Computed properties of Hf4Al3C6 (P63/mmc)

This crystal was built from Zr4Al3C6 (P63/mmc) by replacing Zr by Hf.

How was it computed?
Structure relaxed by PBEsol in the program VASP. Relaxed separately: the machine-learned potential MACE-MPA-0.

Computing times, on virtual CPUs of a shared server
Method | k-points | One run
PBEsol (VASP) | 12×12×1 | 2.9 min on 4 CPUs
MACE-MPA-0 | n/a | 1 s on 1 CPU
One run is the wall time to compute the 26-atom cell from scratch, at fixed geometry with those k-points, plus any analysis of its bands, orbitals and charges, which differs between methods.

The density of states is a broadened average over interpolated bands, and can be 20% or more from the value at the Fermi level itself. The formation energy's elemental references include diamond-cubic C.

Where are the atoms?
{"space_group": "P63/mmc (No. 194)", "abc_angstrom": [3.3, 3.3, 32.528], "angles": [90, 90, 120], "sites": [["C", "4f", 0.6667, 0.3333, 0.082], ["C", "4f", 0.3333, 0.6667, 0.1661], ["C", "2d", 0.6667, 0.3333, 0.25], ["C", "2a", 0, 0, 0], ["Al", "4f", 0.6667, 0.3333, 0.1879], ["Al", "2c", 0.3333, 0.6667, 0.25], ["Hf", "4f", 0.3333, 0.6667, 0.0397], ["Hf", "4e", 0, 0, 0.1192]]}

What does the calculation predict?
Property | PBEsol | MACE-MPA-0
Formation energy (eV/atom) | −0.703 | −0.705
Volume per atom (Å³) | 11.80 | 12.08
Bulk modulus (GPa) | n/a | 236
Density of states within 0.4 eV of E_F (states/eV per atom) | 0.09 | n/a

It has no band gap in PBEsol, and the states at the Fermi level are mainly Hf d and C p.

What is known of its stability?
At 0 K, MACE-MPA-0 finds no imaginary vibration at the zone centre.